Relaxed structures: TiCu

Films of TiCu with (001) faces were cut to different thicknesses. Each has the bulk's composition, and bare surfaces. The in-plane lattice was held at the bulk's, and all atoms relaxed.

The (001) surface of TiCu (P4/nmm), 11.9 Å film, relaxed in PBE (GPAW):
8
Lattice="3.1268 0 0 0 3.1268 0 0 0 23.1449" pbc="T T F"
Ti 1.563 0 6.576
Cu 0 1.563 7.938
Cu 1.563 0 9.244
Ti 0 1.563 10.723
Ti 1.563 0 12.421
Cu 0 1.563 13.901
Cu 1.563 0 15.206
Ti 0 1.563 16.568
